Relaxed structures: InN

In InN, every In atom was replaced by Al, Sc or Ga. Each began in the structure of InN, and the atoms and the lattice relaxed within its symmetry.

AlN (Fm-3m), relaxed in SCAN (GPAW):
{"group": "Fm-3m", "cell": {"a": 4.038}, "sites": [["Al", "4a", 0, 0, 0], ["N", "4b", 0, 0, 0.5]]}

AlN (Fm-3m), relaxed in rev-vdW-DF2 (CP2K):
{"group": "Fm-3m", "cell": {"a": 4.066}, "sites": [["Al", "4a", 0, 0, 0], ["N", "4b", 0, 0, 0.5]]}

ScN (Fm-3m), relaxed in rev-vdW-DF2 (CP2K):
{"group": "Fm-3m", "cell": {"a": 4.492}, "sites": [["N", "4b", 0, 0, 0.5], ["Sc", "4a", 0, 0, 0]]}

GaN (Fm-3m), relaxed in rev-vdW-DF2 (CP2K):
{"group": "Fm-3m", "cell": {"a": 4.277}, "sites": [["Ga", "4a", 0, 0, 0], ["N", "4b", 0, 0, 0.5]]}

ScN (Fm-3m), held on the lattice of InN, relaxed in LDA (GPAW):
{"group": "Fm-3m", "cell": {"a": 4.597}, "sites": [["N", "4b", 0, 0, 0.5], ["Sc", "4a", 0, 0, 0]]}

ScN (Fm-3m), held on the lattice of InN, relaxed in SCAN (GPAW):
{"group": "Fm-3m", "cell": {"a": 4.647}, "sites": [["N", "4b", 0, 0, 0.5], ["Sc", "4a", 0, 0, 0]]}

ScN (Fm-3m), held on the lattice of InN, relaxed in rev-vdW-DF2 (CP2K):
{"group": "Fm-3m", "cell": {"a": 4.714}, "sites": [["N", "4b", 0, 0, 0.5], ["Sc", "4a", 0, 0, 0]]}
